Relaxed structures: CdSn2ZnO4

In CdSn2ZnO4, one O atom in 16 (next to 1 Cd and 3 Sn) was replaced by N, F or P. All runs used one cell of 32 atoms, in which the atoms and the lattice relaxed.

CdSn2ZnO4 (Pm), relaxed in r2SCAN+D3(BJ):
{"group": "Pm", "cell": {"a": 4.741, "b": 3.278, "c": 7.792, "beta": 90.28}, "sites": [["Cd", "1a", 0.3296, 0, 0.3045], ["O", "1a", 0.0296, 0, 0.5779], ["O", "1a", 0.5734, 0, 0.0631], ["O", "1b", 0.0204, 0.5, 0.2804], ["O", "1b", 0.106, 0.5, 0.8922], ["Sn", "1a", 0.3443, 0, 0.8131], ["Sn", "1b", 0.7876, 0.5, 0.5058], ["Zn", "1b", 0.809, 0.5, 0.0629]]}

CdSn2ZnO4 (Pm), relaxed in rVV10:
{"group": "Pm", "cell": {"a": 4.836, "b": 3.387, "c": 7.985, "beta": 90.05}, "sites": [["Cd", "1a", 0.3204, 0, 0.3005], ["O", "1a", 0.047, 0, 0.5713], ["O", "1a", 0.5754, 0, 0.0703], ["O", "1b", 0.0214, 0.5, 0.2795], ["O", "1b", 0.0936, 0.5, 0.8895], ["Sn", "1a", 0.338, 0, 0.8159], ["Sn", "1b", 0.7982, 0.5, 0.5084], ["Zn", "1b", 0.8061, 0.5, 0.0646]]}

CdSn2ZnO4 (Pm), relaxed in HSE06+D3(BJ):
{"group": "Pm", "cell": {"a": 4.726, "b": 3.26, "c": 7.729, "beta": 90.09}, "sites": [["Cd", "1a", 0.33, 0, 0.3048], ["O", "1a", 0.0236, 0, 0.5801], ["O", "1a", 0.5729, 0, 0.0619], ["O", "1b", 0.0215, 0.5, 0.2816], ["O", "1b", 0.1098, 0.5, 0.891], ["Sn", "1a", 0.3465, 0, 0.8111], ["Sn", "1b", 0.7853, 0.5, 0.5069], ["Zn", "1b", 0.8103, 0.5, 0.0625]]}

N substituting for O (next to 1 Cd and 3 Sn) in CdSn2ZnO4 (Pm), 1 in 16, relaxed in r2SCAN+D3(BJ):
32
Lattice="-4.7279 6.5759 -0.0222 -4.7279 -6.5759 -0.0222 -4.6877 0 7.7282" pbc="T T T"
O -4.278 -1.664 0.768
O -4.278 1.664 0.768
O -4.198 -4.916 0.858
O -4.198 4.916 0.858
Sn -7.817 -3.318 1.413
Sn -7.808 0 1.42
Sn -7.817 3.318 1.413
Sn -3.312 0 1.46
O -4.522 -3.273 3.238
O -9.306 0 3.153
O -4.522 3.273 3.238
N -4.4 0 3.304
Sn -10.403 -1.663 3.745
Sn -10.403 1.663 3.745
Sn -5.667 -1.622 3.796
Sn -5.667 1.622 3.796
Cd -7.845 -3.296 5.306
Cd -12.669 0 5.284
Cd -7.845 3.296 5.306
Cd -7.805 0 5.414
O -9.29 -1.618 5.503
O -9.29 1.618 5.503
O -4.645 -1.702 5.613
O -4.645 1.702 5.613
Zn -10.365 -1.646 7.139
O -11.473 0 7.129
Zn -10.365 1.646 7.139
O -11.458 -3.286 7.21
O -11.458 3.286 7.21
Zn -10.327 -4.911 7.284
Zn -10.327 4.911 7.284
O -6.721 0 7.44

N substituting for O (next to 1 Cd and 3 Sn) in CdSn2ZnO4 (Pm), 1 in 16, relaxed in rVV10:
32
Lattice="-4.8161 6.8106 0.0056 -4.8161 -6.8106 0.0056 -4.8216 0 7.9292" pbc="T T T"
O -4.392 -1.72 0.836
O -4.392 1.72 0.836
O -4.388 -5.104 0.976
O -4.388 5.104 0.976
Sn -7.985 -3.409 1.473
Sn -7.981 0 1.486
Sn -3.397 0 1.495
Sn -7.985 3.409 1.473
O -4.54 -3.37 3.407
O -9.315 0 3.376
N -4.447 0 3.441
O -4.54 3.37 3.407
Sn -10.55 -1.704 3.785
Sn -10.55 1.704 3.785
Sn -5.752 -1.682 3.914
Sn -5.752 1.682 3.914
Cd -8.092 -3.388 5.515
Cd -12.928 0 5.482
Cd -8.092 3.388 5.515
Cd -8.076 0 5.602
O -9.546 -1.682 5.671
O -9.546 1.682 5.671
O -9.555 -5.076 5.79
O -9.555 5.076 5.79
O -11.715 0 7.311
O -11.704 -3.399 7.377
Zn -10.612 -1.703 7.353
Zn -10.612 1.703 7.353
O -11.704 3.399 7.377
Zn -5.767 -1.715 7.477
Zn -5.767 1.715 7.477
O -6.914 0 7.576

N substituting for O (next to 1 Cd and 3 Sn) in CdSn2ZnO4 (Pm), 1 in 16, relaxed in HSE06+D3(BJ):
32
Lattice="-4.7063 6.5314 -0.0186 -4.7063 -6.5314 -0.0186 -4.6719 0 7.6789" pbc="T T T"
O -4.249 -1.654 0.771
O -4.249 1.654 0.771
O -4.153 -4.879 0.858
O -4.153 4.879 0.858
Sn -7.77 -3.301 1.423
Sn -7.76 0 1.427
Sn -7.77 3.301 1.423
Sn -3.3 0 1.458
O -9.313 0 3.108
O -4.526 -3.249 3.202
O -4.526 3.249 3.202
N -4.388 0 3.272
Sn -10.37 -1.656 3.728
Sn -10.37 1.656 3.728
Sn -5.652 -1.605 3.761
Sn -5.652 1.605 3.761
Cd -7.814 -3.283 5.28
Cd -12.624 0 5.255
Cd -7.814 3.283 5.28
Cd -7.753 0 5.375
O -9.235 -1.602 5.461
O -9.235 1.602 5.461
O -4.638 -1.691 5.571
O -4.638 1.691 5.571
Zn -10.317 -1.633 7.093
O -11.432 0 7.094
Zn -10.317 1.633 7.093
O -11.415 -3.263 7.183
O -11.415 3.263 7.183
Zn -10.28 -4.876 7.255
Zn -10.28 4.876 7.255
O -6.701 0 7.426

F substituting for O (next to 1 Cd and 3 Sn) in CdSn2ZnO4 (Pm), 1 in 16, relaxed in r2SCAN+D3(BJ):
32
Lattice="-4.7606 6.5427 0.0016 -4.7606 -6.5427 0.0016 -4.7595 0 7.8005" pbc="T T T"
O -4.226 -4.916 0.795
O -4.192 -1.611 0.83
O -4.192 1.611 0.83
O -4.226 4.916 0.795
Sn -2.98 0 1.337
Sn -7.905 -3.264 1.502
Sn -7.891 0 1.492
Sn -7.905 3.264 1.502
O -4.712 -3.288 3.233
F -4.617 0 3.235
O -4.712 3.288 3.233
O -9.388 0 3.281
Sn -5.91 -1.726 3.888
Sn -10.577 -1.619 3.905
Sn -10.577 1.619 3.905
Sn -5.91 1.726 3.888
Cd -7.976 0 5.39
Cd -7.939 -3.298 5.456
Cd -12.663 0 5.504
Cd -7.939 3.298 5.456
O -9.422 -1.652 5.633
O -4.663 -1.599 5.55
O -4.663 1.599 5.55
O -9.422 1.652 5.633
O -6.746 0 7.249
Zn -10.398 -4.882 7.266
Zn -10.407 -1.641 7.344
Zn -10.407 1.641 7.344
Zn -10.398 4.882 7.266
O -11.527 -3.271 7.389
O -11.516 0 7.394
O -11.527 3.271 7.389

F substituting for O (next to 1 Cd and 3 Sn) in CdSn2ZnO4 (Pm), 1 in 16, relaxed in rVV10:
32
Lattice="-4.8772 6.7684 0.0264 -4.8772 -6.7684 0.0264 -4.9167 0 8.0649" pbc="T T T"
O -4.392 -5.085 0.817
O -4.392 5.085 0.817
O -4.354 -1.671 0.907
O -4.354 1.671 0.907
Sn -3.087 0 1.355
Sn -8.121 -3.362 1.52
Sn -8.121 3.362 1.52
Sn -8.149 0 1.555
O -4.729 -3.446 3.446
O -4.729 3.446 3.446
O -9.574 0 3.529
F -4.556 0 3.454
Sn -5.947 -1.776 3.94
Sn -5.947 1.776 3.94
Sn -10.804 -1.674 4.083
Sn -10.804 1.674 4.083
Cd -8.21 -3.39 5.65
Cd -8.267 0 5.659
Cd -8.21 3.39 5.65
O -4.828 -1.678 5.757
O -4.828 1.678 5.757
O -9.698 -1.705 5.894
Cd -13.141 0 5.915
O -9.698 1.705 5.894
Zn -5.854 -1.73 7.489
O -6.955 0 7.463
Zn -5.854 1.73 7.489
O -11.863 -3.376 7.59
Zn -10.714 -1.706 7.62
Zn -10.714 1.706 7.62
O -11.863 3.376 7.59
O -11.816 0 7.655

P substituting for O (next to 1 Cd and 3 Sn) in CdSn2ZnO4 (Pm), 1 in 16, relaxed in r2SCAN+D3(BJ):
32
Lattice="-4.7264 6.718 0.0294 -4.7264 -6.718 0.0294 -4.7694 0 7.8933" pbc="T T T"
O -4.041 -1.734 0.683
O -4.041 1.734 0.683
O -4.169 -5.051 0.914
O -4.169 5.051 0.914
Sn -3.038 0 1.362
Sn -7.878 0 1.479
Sn -7.789 -3.369 1.573
Sn -7.789 3.369 1.573
P -5.558 0 2.721
O -4.637 -3.398 3.347
O -4.637 3.398 3.347
O -9.006 0 3.368
Sn -10.433 -1.581 3.818
Sn -10.433 1.581 3.818
Sn -5.913 -2.009 4.165
Sn -5.913 2.009 4.165
Cd -12.556 0 5.532
O -9.285 -5.037 5.746
Cd -7.951 -3.275 5.652
O -9.494 -1.654 5.695
Cd -8.045 0 5.663
O -9.494 1.654 5.695
Cd -7.951 3.275 5.652
O -9.285 5.037 5.746
Zn -10.337 -5.009 7.428
Zn -10.404 -1.681 7.442
O -6.673 0 7.384
Zn -10.404 1.681 7.442
Zn -10.337 5.009 7.428
O -11.42 -3.355 7.565
O -11.502 0 7.577
O -11.42 3.355 7.565

P substituting for O (next to 1 Cd and 3 Sn) in CdSn2ZnO4 (Pm), 1 in 16, relaxed in rVV10:
32
Lattice="-4.809 6.8933 0.0387 -4.809 -6.8933 0.0387 -4.867 0 8.1084" pbc="T T T"
O -4.148 -1.76 0.694
O -4.148 1.76 0.694
O -4.266 -5.196 0.974
O -4.266 5.196 0.974
Sn -3.098 0 1.368
Sn -8.005 0 1.531
Sn -7.952 -3.479 1.611
Sn -7.952 3.479 1.611
P -5.635 0 2.818
O -4.718 -3.456 3.455
O -9.105 0 3.504
O -4.718 3.456 3.455
Sn -10.583 -1.626 3.906
Sn -10.583 1.626 3.906
Sn -6.019 -2.046 4.308
Sn -6.019 2.046 4.308
Cd -12.812 0 5.742
Cd -8.105 -3.349 5.82
Cd -8.105 3.349 5.82
O -9.441 -5.159 5.93
O -9.675 -1.704 5.854
Cd -8.239 0 5.869
O -9.675 1.704 5.854
O -9.441 5.159 5.93
Zn -10.514 -5.143 7.645
Zn -10.615 -1.739 7.631
O -6.788 0 7.552
Zn -10.615 1.739 7.631
Zn -10.514 5.143 7.645
O -11.63 -3.457 7.761
O -11.712 0 7.784
O -11.63 3.457 7.761
